Relaxed structures: CdSnO3

In CdSnO3, one O atom in 24 was replaced by N, F or S. All runs used one cell of 40 atoms, in which the atoms and the lattice relaxed.

N substituting for O in CdSnO3 (R-3), 1 in 24, spin-polarized, relaxed in r2SCAN:
40
Lattice="-0.0109 6.36 5.0359 -5.4869 -3.1545 5.0155 5.4671 -3.1557 4.9929" pbc="T T T"
Cd 0.001 0.03 2.02
O 0.691 1.504 3.842
O 0.937 -1.327 3.86
O -1.647 -0.138 3.865
Sn -2.749 -1.577 4.835
Sn 2.739 -1.572 4.815
Sn 0.004 3.193 4.823
Sn -0.002 -0.006 5.196
O 2.043 -3.059 6.14
O -3.44 -3.068 6.162
O -1.113 -1.459 6.152
O 4.357 -1.409 6.152
O -3.695 -0.241 6.173
O 1.802 -0.233 6.159
N -0.779 1.691 6.163
O 1.614 3.337 6.192
O -0.935 4.578 6.155
Cd -0.001 -3.163 7.026
Cd 2.739 1.602 7.027
Cd -2.792 1.598 7.076
Cd -2.742 -1.561 8.004
Cd 2.718 -1.559 7.993
Cd -0.034 3.241 8.014
O 0.923 -4.481 8.864
O -1.642 -3.293 8.866
O 0.671 -1.643 8.878
O -1.83 0.255 8.928
O 3.654 0.276 8.873
O -4.374 1.473 8.888
O 1.07 1.479 8.861
O -2.067 3.108 8.91
O 3.401 3.112 8.873
Sn -0.017 0.034 9.848
Sn -0.017 -3.134 10.203
Sn -2.751 1.619 10.247
Sn 2.721 1.627 10.209
O -0.691 -1.461 11.187
O 1.608 0.201 11.174
O -0.956 1.368 11.201
Cd -0.031 0.053 13.032

N substituting for O in CdSnO3 (R-3), 1 in 24, spin-polarized, relaxed in PBEsol:
40
Lattice="-0.0109 6.3519 4.994 -5.4904 -3.1627 4.9892 5.482 -3.1705 4.9751" pbc="T T T"
Cd 0.002 0.03 2.011
O 0.919 -1.354 3.845
O -1.646 -0.127 3.849
O 0.702 1.481 3.807
Sn -2.749 -1.582 4.805
Sn 2.739 -1.587 4.785
Sn 0.005 3.181 4.777
Sn -0.001 -0.005 5.195
O -3.445 -3.073 6.14
O 2.05 -3.069 6.13
O -1.12 -1.468 6.144
O 4.363 -1.433 6.131
O 1.817 -0.245 6.141
N -0.766 1.709 6.149
O -0.925 4.579 6.116
O -3.699 -0.248 6.151
O 1.622 3.32 6.152
Cd 0.003 -3.176 6.976
Cd -2.779 1.585 7.002
Cd 2.747 1.592 6.973
Cd -0.027 3.204 7.943
Cd -2.737 -1.579 7.973
Cd 2.727 -1.579 7.963
O 0.931 -4.505 8.81
O -1.638 -3.312 8.809
O 0.68 -1.673 8.818
O 3.662 0.255 8.808
O -4.368 1.457 8.81
O 1.083 1.464 8.802
O -2.057 3.091 8.838
O 3.414 3.084 8.804
O -1.827 0.238 8.859
Sn -0.011 0.012 9.785
Sn -0.012 -3.16 10.156
Sn -2.746 1.604 10.182
Sn 2.736 1.604 10.157
O -0.688 -1.478 11.136
O 1.617 0.17 11.12
O -0.947 1.348 11.144
Cd -0.019 0.022 12.97

F substituting for O in CdSnO3 (R-3), 1 in 24, relaxed in r2SCAN:
40
Lattice="-0.0109 6.3856 5.0596 -5.5252 -3.1676 5.0397 5.4733 -3.1502 4.9937" pbc="T T T"
Cd -0.016 -0.027 1.954
O 0.992 -1.307 3.802
O -1.635 -0.137 3.873
O 0.644 1.547 3.98
Sn 2.773 -1.582 4.823
Sn 0.011 3.293 4.8
Sn -2.767 -1.568 4.856
Sn 0.024 -0.064 5.138
O 2.038 -3.064 6.14
O -3.456 -3.053 6.204
O -1.11 -1.407 6.168
O 4.383 -1.41 6.168
O -3.706 -0.227 6.217
O 1.785 -0.228 6.155
O 1.581 3.355 6.187
O -0.976 4.469 6.224
F -0.753 1.619 6.251
Cd 2.728 1.615 7.034
Cd -0.014 -3.139 7.052
Cd -2.91 1.62 7.162
Cd 2.707 -1.555 8.01
Cd -2.806 -1.574 8.06
Cd -0.023 3.26 8.115
O 0.912 -4.461 8.893
O -1.667 -3.297 8.895
O 0.652 -1.638 8.897
O -1.882 0.296 8.922
O 3.653 0.268 8.91
O 1.061 1.478 8.875
O -4.427 1.571 8.949
O -2.084 3.128 8.949
O 3.415 3.111 8.913
Sn -0.054 0.038 9.852
Sn -0.038 -3.125 10.236
Sn 2.69 1.627 10.234
Sn -2.776 1.647 10.306
O -0.738 -1.448 11.203
O 1.584 0.195 11.193
O -0.967 1.396 11.222
Cd -0.086 0.136 13.041

F substituting for O in CdSnO3 (R-3), 1 in 24, relaxed in PBEsol:
40
Lattice="-0.0127 6.3964 5.0424 -5.5339 -3.1688 5.0191 5.4746 -3.1492 4.9668" pbc="T T T"
Cd -0.017 -0.027 1.932
O 0.987 -1.304 3.768
O -1.637 -0.132 3.84
O 0.648 1.549 3.95
Sn -2.772 -1.568 4.829
Sn 2.774 -1.579 4.794
Sn 0.009 3.297 4.78
Sn 0.021 -0.061 5.116
O 2.033 -3.059 6.119
O -1.116 -1.41 6.15
O 1.791 -0.223 6.137
O -3.467 -3.049 6.188
O 4.382 -1.412 6.151
O -3.705 -0.225 6.203
F -0.766 1.629 6.226
O 1.579 3.355 6.178
O -0.972 4.479 6.213
Cd -0.016 -3.137 7.01
Cd 2.728 1.62 6.994
Cd -2.925 1.623 7.134
Cd -2.816 -1.569 8.034
Cd 2.705 -1.55 7.982
Cd -0.028 3.273 8.098
O 0.899 -4.46 8.84
O -1.673 -3.287 8.844
O 0.652 -1.637 8.847
O 1.058 1.493 8.825
O -1.898 0.301 8.876
O 3.644 0.275 8.86
O -4.438 1.585 8.91
O -2.088 3.13 8.903
O 3.416 3.119 8.864
Sn -0.059 0.046 9.804
Sn -0.044 -3.121 10.195
Sn 2.687 1.637 10.195
Sn -2.785 1.654 10.274
O -0.749 -1.438 11.165
O 1.578 0.198 11.155
O -0.965 1.407 11.186
Cd -0.096 0.146 12.995

S substituting for O in CdSnO3 (R-3), 1 in 24, relaxed in PBEsol:
40
Lattice="-0.0245 6.4438 5.102 -5.5216 -3.1425 5.0291 5.4979 -3.1573 4.9939" pbc="T T T"
Cd 0.009 0.029 1.954
O 1.013 -1.303 3.793
O -1.636 -0.148 3.832
O 0.679 1.558 3.888
Sn -2.768 -1.569 4.844
Sn 2.799 -1.567 4.826
Sn -0.003 3.292 4.845
Sn 0.044 -0.06 5.127
O 2.07 -3.047 6.141
O -1.087 -1.49 6.12
O 1.851 -0.222 6.14
O -3.457 -3.053 6.193
O 4.402 -1.395 6.167
O -3.748 -0.271 6.211
O 1.626 3.418 6.217
O -0.945 4.677 6.178
S -0.83 1.671 6.538
Cd 0.033 -3.151 7.025
Cd 2.72 1.656 7.034
Cd -3.163 1.637 7.133
Cd -2.769 -1.529 8.047
Cd 2.767 -1.518 8.037
Cd -0.015 3.356 8.23
O 0.925 -4.437 8.865
O -1.635 -3.255 8.862
O 0.713 -1.579 8.93
O 3.666 0.355 8.88
O 1.107 1.546 8.949
O 3.4 3.203 8.917
O -1.887 0.266 9.036
O -4.448 1.622 8.956
O -2.108 3.197 8.99
Sn -0.036 0.1 9.901
Sn -0.025 -3.089 10.212
Sn -2.764 1.709 10.321
Sn 2.727 1.697 10.266
O -0.687 -1.422 11.246
O 1.553 0.319 11.271
O -0.956 1.466 11.267
Cd -0.102 0.211 13.107
